Relaxed structures: Sn2CGe

A uniaxial stress strained Sn2CGe along [0001]. Positive strain is tensile. Indices refer to the conventional cell of the ordered crystal (P3m1). The atoms and the rest of the lattice relaxed, so that the only stress is the imposed one.

Sn2CGe (P3m1), relaxed in PBE (VASP):
{"group": "P3m1", "cell": {"a": 3.953, "c": 6.712}, "sites": [["C", "1a", 0, 0, 0.375], ["Ge", "1c", "2/3", "1/3", 0.8664], ["Sn", "1a", 0, 0, 0.0426], ["Sn", "1c", "2/3", "1/3", 0.466]]}

Sn2CGe (P3m1), -1% uniaxial strain along [0001], relaxed in PBE (VASP):
{"group": "P3m1", "cell": {"a": 3.962, "c": 6.645}, "sites": [["C", "1a", 0, 0, 0.376], ["Ge", "1c", "2/3", "1/3", 0.867], ["Sn", "1a", 0, 0, 0.0415], ["Sn", "1c", "2/3", "1/3", 0.4656]]}

Sn2CGe (P3m1), +1% uniaxial strain along [0001], relaxed in PBE (VASP):
{"group": "P3m1", "cell": {"a": 3.944, "c": 6.78}, "sites": [["C", "1a", 0, 0, 0.3742], ["Ge", "1c", "2/3", "1/3", 0.8659], ["Sn", "1a", 0, 0, 0.0438], ["Sn", "1c", "2/3", "1/3", 0.4662]]}

Sn2CGe (P3m1), +2% uniaxial strain along [0001], relaxed in PBE (VASP):
{"group": "P3m1", "cell": {"a": 3.935, "c": 6.847}, "sites": [["C", "1a", 0, 0, 0.3734], ["Ge", "1c", "2/3", "1/3", 0.8653], ["Sn", "1a", 0, 0, 0.045], ["Sn", "1c", "2/3", "1/3", 0.4664]]}

Sn2CGe (P3m1), +2% uniaxial strain along [0001], other dimensions held, relaxed in PBE (VASP):
{"group": "P3m1", "cell": {"a": 3.953, "c": 6.847}, "sites": [["C", "1a", 0, 0, 0.3734], ["Ge", "1c", "2/3", "1/3", 0.866], ["Sn", "1a", 0, 0, 0.0445], ["Sn", "1c", "2/3", "1/3", 0.4662]]}
